Relaxed structures: Ga2S2Te

The amount of Ca in Ga2S2Te was varied, by putting it in place of one Ga atom in cells of 60, 40 and 10 atoms. In each cell the atoms and the lattice relaxed.

Ca substituting for Ga in Ga2S2Te (I41md), 4.17% Ca, spin-polarized, relaxed in r2SCAN:
60
Lattice="10.7524 3.6473 5.1535 10.7524 -3.6473 -5.1535 0 7.148 -10.2056" pbc="T T T"
Te 7.238 3.536 -11.799
Te 14.267 3.536 -11.799
S 1.834 6.894 -10.516
S 19.671 6.894 -10.516
Ga 7.174 5.562 -10.22
Ga 14.331 5.562 -10.22
Te 10.752 3.298 -9.116
S 7.147 1.853 -7.908
S 14.358 1.853 -7.908
S 7.134 5.289 -7.93
S 14.371 5.289 -7.93
Ga 5.544 3.562 -7.645
Ga 8.672 3.591 -7.554
Ga 12.832 3.591 -7.554
Ga 15.96 3.562 -7.645
Te 10.752 0.578 -7.135
Te 10.752 7.163 -6.719
Ca 10.752 -1.922 -5.409
S 1.883 3.571 -5.368
S 5.281 3.574 -5.357
S 16.224 3.574 -5.357
S 19.622 3.571 -5.368
S 9.011 3.691 -5.296
S 12.493 3.691 -5.296
Ga 3.578 1.955 -5.114
Ga 17.926 1.955 -5.114
Ga 10.752 2.13 -5.117
Ga 10.752 5.258 -5.051
Ga 10.752 9.182 -5.11
Ga 3.584 5.174 -5.049
Ga 17.921 5.174 -5.049
Te 7.226 0.019 -4.18
Te 14.279 0.019 -4.18
Te 7.174 7.18 -4.111
Te 14.331 7.18 -4.111
S 3.563 1.602 -2.852
S 17.942 1.602 -2.852
S 10.752 1.712 -2.863
S 10.752 5.502 -2.765
S 10.752 8.91 -2.807
S 10.752 -1.713 -2.722
Ga 5.198 -0.065 -2.616
Ga 16.307 -0.065 -2.616
Ga 9.202 -0.036 -2.528
Ga 12.303 -0.036 -2.528
Ga 9.168 7.222 -2.5
Ga 12.337 7.222 -2.5
Te 7.147 3.632 -1.61
Te 14.358 3.632 -1.61
S 5.447 -0.035 -0.336
S 8.854 0.038 -0.255
S 12.651 0.038 -0.255
S 16.058 -0.035 -0.336
Ga 7.114 1.597 -0.046
Ga 14.391 1.597 -0.046
Te 10.752 3.625 1.035
S 7.063 1.822 2.23
S 14.441 1.822 2.23
Ga 8.712 3.443 2.601
Ga 12.793 3.443 2.601

Ca substituting for Ga in Ga2S2Te (I41md), 4.17% Ca, spin-polarized, relaxed in PBEsol:
60
Lattice="10.6454 3.6017 5.0833 10.6454 -3.6017 -5.0833 0 7.073 -10.0768" pbc="T T T"
Te 7.177 3.497 -11.693
Te 14.114 3.497 -11.693
S 1.839 6.85 -10.332
S 19.452 6.85 -10.332
Ga 7.105 5.498 -10.09
Ga 14.186 5.498 -10.09
Te 10.645 3.308 -9.066
S 7.081 1.811 -7.774
S 14.21 1.811 -7.774
S 7.06 5.259 -7.804
S 14.231 5.259 -7.804
Ga 5.486 3.524 -7.546
Ga 15.805 3.524 -7.546
Ga 8.599 3.556 -7.462
Ga 12.692 3.556 -7.462
Te 10.645 0.599 -7.131
Te 10.645 7.112 -6.669
Ca 10.645 -1.872 -5.381
S 1.837 3.53 -5.266
S 5.251 3.535 -5.259
S 16.04 3.535 -5.259
S 19.454 3.53 -5.266
S 8.9 3.654 -5.203
S 12.391 3.654 -5.203
Ga 10.645 2.098 -5.068
Ga 3.542 1.928 -5.049
Ga 17.749 1.928 -5.049
Ga 3.546 5.12 -4.981
Ga 17.745 5.12 -4.981
Ga 10.645 5.211 -4.99
Ga 10.645 9.099 -5.022
Te 7.147 0.036 -4.18
Te 14.143 0.036 -4.18
Te 7.105 7.092 -4.105
Te 14.186 7.092 -4.105
S 3.527 1.606 -2.787
S 17.764 1.606 -2.787
S 10.645 1.7 -2.814
S 10.645 -1.742 -2.704
S 10.645 5.413 -2.704
S 10.645 8.838 -2.729
Ga 5.151 -0.068 -2.584
Ga 16.14 -0.068 -2.584
Ga 9.105 -0.055 -2.513
Ga 12.186 -0.055 -2.513
Ga 9.072 7.137 -2.467
Ga 12.219 7.137 -2.467
Te 7.077 3.593 -1.647
Te 14.213 3.593 -1.647
S 5.37 -0.036 -0.307
S 15.92 -0.036 -0.307
S 8.795 0.032 -0.239
S 12.496 0.032 -0.239
Ga 7.049 1.582 -0.056
Ga 14.241 1.582 -0.056
Te 10.645 3.584 0.999
S 6.993 1.765 2.224
S 14.298 1.765 2.224
Ga 8.624 3.396 2.584
Ga 12.667 3.396 2.584

Ca substituting for Ga in Ga2S2Te (I41md), 6.25% Ca, spin-polarized, relaxed in r2SCAN:
40
Lattice="7.1095 7.2964 0.0898 -7.1095 7.2964 0.0898 7.1095 0.1295 10.367" pbc="T T T"
Ca 0 1.605 0.044
Ga 0 5.826 0.109
Te 3.464 3.633 1.07
Te 3.645 10.93 1.16
S 0 12.619 2.344
S 0 5.451 2.378
S 0 9.205 2.375
S 0 2.021 2.687
Ga -1.574 10.924 2.675
Ga 1.574 10.924 2.675
Ga -1.547 3.707 2.78
Ga 1.547 3.707 2.78
Te -3.644 7.424 3.695
Te 3.644 7.424 3.695
S 5.315 3.675 4.874
S 1.942 3.826 5.043
S 1.794 10.971 4.964
S 5.168 11.123 5.133
Ga 3.571 2.131 5.232
Ga 3.706 5.361 5.232
Ga 3.538 9.428 5.322
Ga 3.404 12.657 5.322
Te 0 7.211 6.243
Te 7.11 7.73 6.237
S 3.676 1.763 7.5
S 3.762 5.626 7.513
S 10.457 5.626 7.513
S 3.433 9.059 7.59
Ga 2.009 7.182 7.854
Ga 12.21 7.182 7.854
Ga 5.155 7.486 7.87
Ga 9.064 7.486 7.87
Te 7.11 4.219 8.58
Te 7.11 10.985 8.791
S 1.823 7.072 10.094
S 12.396 7.072 10.094
S 5.383 7.496 10.173
S 8.836 7.496 10.173
Ga 7.11 12.986 10.405
Ga 7.11 9.07 10.454

Ca substituting for Ga in Ga2S2Te (I41md), 6.25% Ca, spin-polarized, relaxed in PBEsol:
40
Lattice="7.0462 7.1895 0.091 -7.0462 7.1895 0.091 7.0462 0.1312 10.2156" pbc="T T T"
Ga 0 5.703 0.078
Te 3.444 3.605 1.004
Te 3.602 10.795 1.095
S 0 5.38 2.361
S 0 9.034 2.375
S 0 12.463 2.355
S 0 1.932 2.619
Ga -1.562 10.757 2.648
Ga 1.562 10.757 2.648
Ga -1.535 3.634 2.726
Ga 1.535 3.634 2.726
Te -3.615 7.316 3.588
Te 3.615 7.316 3.588
S 5.292 3.614 4.842
S 1.754 10.804 4.933
S 1.894 3.762 4.991
S 5.152 10.951 5.082
Ga 3.539 2.089 5.163
Ga 3.671 5.283 5.162
Ga 3.508 9.279 5.254
Ga 3.375 12.472 5.253
Te 0 7.051 6.114
Te 7.046 7.669 6.117
S 3.639 1.763 7.425
S 3.725 5.509 7.442
S 10.368 5.509 7.442
S 3.407 8.952 7.516
Ga 1.991 7.077 7.75
Ga 12.101 7.077 7.75
Ga 5.117 7.364 7.778
Ga 8.976 7.364 7.778
Te 7.046 4.207 8.345
Te 7.046 10.849 8.611
S 1.824 7.006 9.994
S 12.268 7.006 9.994
S 5.31 7.393 10.069
S 8.783 7.393 10.069
Ca 7.046 1.786 10.174
Ga 7.046 8.947 10.3
Ga 7.046 12.818 10.274

Ca substituting for Ga in Ga2S2Te (I41md), 25% Ca, spin-polarized, relaxed in r2SCAN:
10
Lattice="7.3322 0 0 0 7.9759 0.6229 3.6661 -3.5314 4.9374" pbc="T T T"
Te 3.666 3.82 1.498
S 7.332 2.402 2.619
S 7.332 5.841 2.672
Ga 5.815 4.069 3.024
Ga 8.849 4.069 3.024
Te 3.666 1.086 3.505
Ca 3.666 -1.685 4.889
S 5.479 4.254 5.249
S 9.186 4.254 5.249
Ga 3.666 2.842 5.374

Ca substituting for Ga in Ga2S2Te (I41md), 25% Ca, spin-polarized, relaxed in PBEsol:
10
Lattice="7.272 0 0 0 7.8745 0.5621 3.636 -3.5184 4.8635" pbc="T T T"
Te 3.636 3.783 1.397
S 7.272 2.296 2.559
S 7.272 5.752 2.627
Ga 5.763 3.974 2.945
Ga 8.781 3.974 2.945
Te 3.636 1.082 3.353
Ca 3.636 -1.673 4.754
S 5.452 4.189 5.173
S 9.092 4.189 5.173
Ga 3.636 2.784 5.27
